Relaxed structures: GdMn2AlAs

In GdMn2AlAs, every Gd atom was replaced by Sc, Sm, Er or Lu. Each began in the structure of GdMn2AlAs, and the atoms and the lattice relaxed within its symmetry.

ScMn2AlAs (I4mm), held on the lattice of GdMn2AlAs, spin-polarized, relaxed in PBEsol (VASP):
{"group": "I4mm", "cell": {"a": 3.911, "c": 10.745}, "sites": [["Al", "2a", 0, 0, 0.6152], ["As", "2a", 0, 0, 0.3837], ["Mn", "4b", 0, 0.5, 0.2507], ["Sc", "2a", 0, 0, 0.9998]]}
